Relaxed structures from a DFT study of Na on Al's site in AlP (F-43m)

They can include metastable forms and reference structures, such as a clean host or a free molecule. Learned potentials proposed many of the starting structures, and made any amorphous part.

A periodic cell (Al26NaP27, net moment 2 μB), relaxed in DD-RSH-CAM:
54
Lattice="-8.2175 0 8.2175 0 8.2175 8.2175 -8.2175 8.2175 0" pbc="T T T"
Al -5.411 5.436 0.028
Al -5.473 2.755 2.744
Al -2.783 0.059 2.774
Al -8.192 5.436 2.808
P -4.113 4.143 4.106
P -6.847 6.879 4.105
P -9.584 9.614 4.109
Al -5.443 0.059 5.434
Al -0.038 5.447 5.412
Al -8.242 2.727 5.517
Al -2.749 2.758 5.467
Al -10.945 5.478 5.489
Al -5.484 5.505 5.48
Al -8.222 8.231 5.478
P -6.851 4.133 6.837
P -9.588 6.868 6.849
P -4.111 6.883 6.836
P -12.326 9.615 6.85
P -6.851 9.605 6.847
P -9.592 12.34 6.844
Al -10.918 2.728 8.195
Al -5.503 2.751 8.212
Al -2.804 5.45 8.178
Al -8.218 5.488 8.215
Al -10.958 8.233 8.214
Al -5.479 8.231 8.218
Al -8.218 10.967 8.216
Na -8.178 16.168 8.256
P -9.597 4.135 9.584
P -12.329 6.878 9.589
P -6.854 6.868 9.582
P -9.587 9.605 9.584
P -4.112 9.618 9.575
P -12.344 12.319 9.593
P -6.848 12.342 9.588
P -14.988 9.684 9.666
P -9.829 14.834 9.828
Al -8.222 2.752 10.933
Al -5.492 5.486 10.942
Al -10.955 5.503 10.952
Al -8.216 8.233 10.956
Al -13.687 8.265 10.965
Al -10.96 10.959 10.964
P -9.597 6.881 12.324
P -12.32 9.601 12.333
P -6.859 9.619 12.323
P -15.06 12.319 12.307
P -12.327 15.056 12.326
P -9.59 12.31 12.351
Al -10.939 8.281 13.713
Al -13.689 10.96 13.693
P -14.824 14.833 14.821
P -9.608 9.625 15.044
P -12.301 12.311 15.062

A periodic cell (Al26NaP27, charge -1, net moment 1 μB), relaxed in DD-RSH-CAM:
54
Lattice="-8.2175 0 8.2175 0 8.2175 8.2175 -8.2175 8.2175 0" pbc="T T T"
Al -5.482 2.768 2.736
Al -2.762 0.062 2.761
Al -8.221 5.459 2.8
P -4.109 4.142 4.108
P -6.839 6.876 4.105
P -9.578 9.626 4.111
Al -5.456 0.06 5.458
Al -2.734 2.769 5.481
Al -10.949 5.471 5.486
Al -5.492 5.497 5.49
Al -8.219 8.23 5.473
P -6.848 4.111 6.848
P -4.108 6.875 6.838
P -6.846 9.61 6.845
P -9.585 6.863 6.85
P -12.322 9.628 6.856
P -9.583 12.365 6.852
Al -13.637 5.461 8.213
Al -8.216 5.472 8.218
Al -2.797 5.462 8.22
Al -10.962 8.23 8.216
Al -5.474 8.23 8.22
Al -8.216 10.977 8.218
Na -8.218 16.163 8.223
Al -13.739 10.938 8.262
P -9.586 4.111 9.587
P -12.329 6.874 9.596
P -6.849 6.862 9.586
P -15.042 9.613 9.611
P -9.589 9.61 9.588
P -4.114 9.626 9.578
P -12.35 12.309 9.58
P -6.851 12.365 9.583
P -9.808 14.875 9.81
Al -10.944 5.496 10.944
Al -13.713 8.287 10.938
Al -16.389 10.939 10.914
Al -5.483 5.471 10.951
Al -8.215 8.231 10.961
Al -10.97 10.966 10.974
P -9.594 6.874 12.327
P -12.325 9.579 12.328
P -6.855 9.625 12.323
P -15.073 12.311 12.301
P -12.326 15.07 12.327
P -9.579 12.308 12.355
Al -8.212 5.463 13.639
Al -10.936 8.285 13.716
Al -8.26 10.935 13.741
Al -13.679 10.967 13.681
P -14.848 14.88 14.849
P -9.609 9.611 15.043
P -12.298 12.308 15.074
Al -10.911 10.936 16.392

A periodic cell (Al26NaP27, charge -2), relaxed in DD-RSH-CAM:
54
Lattice="-8.2175 0 8.2175 0 8.2175 8.2175 -8.2175 8.2175 0" pbc="T T T"
Na -8.211 8.209 0.011
P -4.108 4.118 4.107
P -6.851 6.852 4.094
P -9.596 9.596 4.094
Al -5.484 5.493 5.483
Al -8.222 8.221 5.462
Al -10.95 10.957 5.484
P -6.842 4.106 6.842
P -9.59 6.846 6.844
P -12.339 9.595 6.84
P -6.846 9.592 6.845
P -9.588 12.348 6.846
P -4.097 6.849 6.85
Al -8.217 5.464 8.219
Al -10.97 8.22 8.214
Al -5.463 8.22 8.221
Al -8.218 10.973 8.217
Al -13.706 10.95 8.254
Al -10.954 13.7 8.262
P -9.593 4.105 9.593
P -6.842 6.846 9.591
P -12.339 6.852 9.585
P -9.589 9.591 9.589
P -4.097 9.595 9.595
P -12.329 12.319 9.572
P -6.848 12.348 9.585
P -14.973 9.689 9.681
P -9.684 14.976 9.682
Al -13.705 8.261 10.947
Al -16.397 10.95 10.947
Al -5.487 10.957 10.95
Al -10.95 5.495 10.951
Al -8.214 8.218 10.971
Al -10.969 10.961 10.972
Al -13.686 13.676 10.966
Al -8.262 13.701 10.952
Al -10.955 16.393 10.954
P -9.585 6.851 12.34
P -12.323 9.567 12.329
P -6.841 9.593 12.338
P -15.08 12.32 12.324
P -9.569 12.318 12.332
P -12.326 15.074 12.327
Al -10.943 8.259 13.711
Al -8.254 10.945 13.709
Al -13.68 10.961 13.683
Al -16.39 13.702 13.7
Al -10.965 13.675 13.687
Al -13.698 16.393 13.698
P -9.674 9.682 14.98
P -14.972 14.979 14.97
P -12.32 12.317 15.083
Al -10.943 10.945 16.398
Al -13.699 13.702 16.389

A periodic cell (Al26NaP27, charge -1, net moment 1 μB), relaxed in DD-RSH-CAM:
54
Lattice="-8.2175 0 8.2175 0 8.2175 8.2175 -8.2175 8.2175 0" pbc="T T T"
Al -5.418 5.435 0.043
Al -2.741 0.011 2.741
Al -5.478 2.757 2.741
Al -8.258 5.493 2.766
P -4.127 4.141 4.128
P -6.853 6.871 4.103
P -9.589 9.602 4.115
Al -5.446 0.073 5.448
Al -0.04 5.437 5.421
Al -2.74 2.757 5.478
Al -5.504 5.509 5.502
Al -8.222 8.223 5.48
P -6.852 4.109 6.853
P -9.598 6.859 6.855
P -4.104 6.869 6.851
P -12.33 9.63 6.867
P -6.851 9.605 6.851
P -9.604 12.349 6.865
Al -8.215 5.479 8.217
Al -10.966 8.23 8.222
Al -5.48 8.222 8.221
Al -8.223 10.969 8.223
Al -2.765 5.494 8.259
Al -13.728 10.962 8.276
P -9.586 4.119 9.587
P -12.328 6.874 9.609
P -6.854 6.859 9.599
P -15.023 9.647 9.638
P -9.601 9.61 9.601
P -4.117 9.602 9.589
P -12.34 12.331 9.585
P -6.865 12.349 9.603
P -9.702 14.975 9.702
Al -16.415 10.936 10.929
Al -10.956 5.481 10.957
Al -8.221 8.23 10.967
Al -13.722 8.282 10.952
Al -10.979 10.976 10.983
Al -13.702 13.689 10.961
P -9.609 6.874 12.329
P -12.329 9.579 12.333
P -6.866 9.629 12.329
P -15.079 12.31 12.312
P -9.582 12.33 12.343
P -12.332 15.074 12.334
Al -10.949 8.281 13.725
Al -13.686 10.959 13.689
Al -8.273 10.959 13.731
Al -10.959 13.688 13.704
P -14.802 14.811 14.805
P -9.636 9.645 15.026
P -12.309 12.309 15.082
Na -16.338 16.253 16.345
Al -10.926 10.934 16.419
